Relaxed structures: TbCoC

One point defect at a time was put into TbCoC: Co vacancy; Tb vacancy; Co-on-Tb antisite. The perfect cell has 24 atoms. Its lattice was held, and the atoms relaxed.

TbCoC (P42/mmc), spin-polarized, relaxed in PBEsol:
{"group": "P4_2/mmc", "cell": {"a": 3.569, "c": 6.768}, "sites": [["C", "2c", 0, 0.5, 0], ["Co", "2b", 0.5, 0.5, 0], ["Tb", "2e", 0, 0, 0.25]]}

A neutral Co vacancy in TbCoC (P42/mmc), 24-atom cell, spin-polarized, relaxed in PBEsol:
{"group": "Immm", "cell": {"a": 7.138, "b": 7.138, "c": 13.536}, "sites": [["C", "4g", 0, 0.2492, 0], ["C", "4h", 0, 0.2493, 0.5], ["C", "8m", 0.2496, 0.5, 0.2502], ["Co", "2a", 0, 0, 0], ["Co", "2b", 0, 0.5, 0.5], ["Co", "2c", 0, 0, 0.5], ["Co", "4i", 0, 0, 0.2557], ["Co", "4j", 0, 0.5, 0.2582], ["Tb", "16o", 0.2444, 0.2494, 0.1241]]}
